Relaxed structures: RuCo2NiSi2

In RuCo2NiSi2, every Si atom was replaced by Al or Ge. Each began in the structure of RuCo2NiSi2, and the atoms and the lattice relaxed within its symmetry.

RuCo2NiSi2 (P3m1), spin-polarized, relaxed in LDA (our DFT code):
{"group": "P3m1", "cell": {"a": 3.913, "c": 4.868}, "sites": [["Co", "1b", "1/3", "2/3", 0.4983], ["Co", "1c", "2/3", "1/3", 0.2011], ["Ni", "1b", "1/3", "2/3", 0.0141], ["Ru", "1a", 0, 0, 0.805], ["Si", "1a", 0, 0, 0.3014], ["Si", "1c", "2/3", "1/3", 0.6802]]}

RuCo2NiSi2 (P3m1), spin-polarized, relaxed in GAM (VASP):
{"group": "P3m1", "cell": {"a": 3.95, "c": 4.867}, "sites": [["Co", "1b", "1/3", "2/3", 0.5004], ["Co", "1c", "2/3", "1/3", 0.1851], ["Ni", "1b", "1/3", "2/3", 0.0128], ["Ru", "1a", 0, 0, 0.8142], ["Si", "1a", 0, 0, 0.3156], ["Si", "1c", "2/3", "1/3", 0.6718]]}

RuCo2NiSi2 (P3m1), spin-polarized, relaxed in r2SCAN (our DFT code) (doubtful):
{"group": "P3m1", "cell": {"a": 3.966, "c": 4.916}, "sites": [["Co", "1b", "1/3", "2/3", 0.5], ["Co", "1c", "2/3", "1/3", 0.1883], ["Ni", "1b", "1/3", "2/3", 0.0155], ["Ru", "1a", 0, 0, 0.8099], ["Si", "1a", 0, 0, 0.3112], ["Si", "1c", "2/3", "1/3", 0.6751]]}

RuCo2NiSi2 (P3m1), spin-polarized, relaxed in HSE06 (our DFT code) (doubtful):
{"group": "P3m1", "cell": {"a": 4.02, "c": 4.904}, "sites": [["Co", "1b", "1/3", "2/3", 0.504], ["Co", "1c", "2/3", "1/3", 0.169], ["Ni", "1b", "1/3", "2/3", 0.0228], ["Ru", "1a", 0, 0, 0.8141], ["Si", "1a", 0, 0, 0.318], ["Si", "1c", "2/3", "1/3", 0.6721]]}

RuCo2NiAl2 (P3m1), spin-polarized, relaxed in LDA (our DFT code) (doubtful):
{"group": "P3m1", "cell": {"a": 4.0, "c": 4.895}, "sites": [["Al", "1a", 0, 0, 0.3342], ["Al", "1c", "2/3", "1/3", 0.6574], ["Co", "1b", "1/3", "2/3", 0.4972], ["Co", "1c", "2/3", "1/3", 0.1591], ["Ni", "1b", "1/3", "2/3", 0.0105], ["Ru", "1a", 0, 0, 0.8416]]}

RuCo2NiAl2 (P3m1), spin-polarized, relaxed in GAM (VASP) (doubtful):
{"group": "P3m1", "cell": {"a": 4.094, "c": 5.02}, "sites": [["Al", "1a", 0, 0, 0.3318], ["Al", "1c", "2/3", "1/3", 0.661], ["Co", "1b", "1/3", "2/3", 0.5008], ["Co", "1c", "2/3", "1/3", 0.1602], ["Ni", "1b", "1/3", "2/3", 0.0112], ["Ru", "1a", 0, 0, 0.835]]}

RuCo2NiGe2 (P3m1), spin-polarized, relaxed in LDA (our DFT code):
{"group": "P3m1", "cell": {"a": 4.01, "c": 4.966}, "sites": [["Co", "1b", "1/3", "2/3", 0.4977], ["Co", "1c", "2/3", "1/3", 0.2008], ["Ge", "1a", 0, 0, 0.2957], ["Ge", "1c", "2/3", "1/3", 0.6906], ["Ni", "1b", "1/3", "2/3", 0.012], ["Ru", "1a", 0, 0, 0.8031]]}

RuCo2NiGe2 (P3m1), spin-polarized, relaxed in GAM (VASP) (doubtful):
{"group": "P3m1", "cell": {"a": 4.079, "c": 5.017}, "sites": [["Co", "1b", "1/3", "2/3", 0.503], ["Co", "1c", "2/3", "1/3", 0.1764], ["Ge", "1a", 0, 0, 0.3137], ["Ge", "1c", "2/3", "1/3", 0.6761], ["Ni", "1b", "1/3", "2/3", 0.0132], ["Ru", "1a", 0, 0, 0.8177]]}

RuCo2NiGe2 (P3m1), spin-polarized, relaxed in r2SCAN (our DFT code) (doubtful):
{"group": "P3m1", "cell": {"a": 4.088, "c": 5.031}, "sites": [["Co", "1b", "1/3", "2/3", 0.5025], ["Co", "1c", "2/3", "1/3", 0.1755], ["Ge", "1a", 0, 0, 0.3073], ["Ge", "1c", "2/3", "1/3", 0.6824], ["Ni", "1b", "1/3", "2/3", 0.0192], ["Ru", "1a", 0, 0, 0.8131]]}

RuCo2NiGe2 (P3m1), spin-polarized, relaxed in HSE06 (our DFT code) (doubtful):
{"group": "P3m1", "cell": {"a": 4.148, "c": 5.132}, "sites": [["Co", "1b", "1/3", "2/3", 0.5231], ["Co", "1c", "2/3", "1/3", 0.1618], ["Ge", "1a", 0, 0, 0.2876], ["Ge", "1c", "2/3", "1/3", 0.6938], ["Ni", "1b", "1/3", "2/3", 0.049], ["Ru", "1a", 0, 0, 0.7846]]}

RuCo2NiGe2 (P3m1), held on the lattice of RuCo2NiSi2, spin-polarized, relaxed in PBEsol (VASP):
{"group": "P3m1", "cell": {"a": 3.948, "c": 4.905}, "sites": [["Co", "1b", "1/3", "2/3", 0.4981], ["Co", "1c", "2/3", "1/3", 0.1943], ["Ge", "1a", 0, 0, 0.3016], ["Ge", "1c", "2/3", "1/3", 0.6848], ["Ni", "1b", "1/3", "2/3", 0.0126], ["Ru", "1a", 0, 0, 0.8086]]}

RuCo2NiGe2 (P3m1), held on the lattice of RuCo2NiSi2, spin-polarized, relaxed in LDA (our DFT code):
{"group": "P3m1", "cell": {"a": 3.913, "c": 4.868}, "sites": [["Co", "1b", "1/3", "2/3", 0.4982], ["Co", "1c", "2/3", "1/3", 0.1947], ["Ge", "1a", 0, 0, 0.3013], ["Ge", "1c", "2/3", "1/3", 0.684], ["Ni", "1b", "1/3", "2/3", 0.0131], ["Ru", "1a", 0, 0, 0.8089]]}

RuCo2NiGe2 (P3m1), held on the lattice of RuCo2NiSi2, spin-polarized, relaxed in GAM (VASP):
{"group": "P3m1", "cell": {"a": 3.95, "c": 4.867}, "sites": [["Co", "1b", "1/3", "2/3", 0.5003], ["Co", "1c", "2/3", "1/3", 0.1792], ["Ge", "1a", 0, 0, 0.3144], ["Ge", "1c", "2/3", "1/3", 0.6744], ["Ni", "1b", "1/3", "2/3", 0.0121], ["Ru", "1a", 0, 0, 0.8196]]}

RuCo2NiGe2 (P3m1), held on the lattice of RuCo2NiSi2, spin-polarized, relaxed in r2SCAN (our DFT code) (doubtful):
{"group": "P3m1", "cell": {"a": 3.966, "c": 4.916}, "sites": [["Co", "1b", "1/3", "2/3", 0.4997], ["Co", "1c", "2/3", "1/3", 0.1852], ["Ge", "1a", 0, 0, 0.3071], ["Ge", "1c", "2/3", "1/3", 0.6812], ["Ni", "1b", "1/3", "2/3", 0.0144], ["Ru", "1a", 0, 0, 0.8124]]}
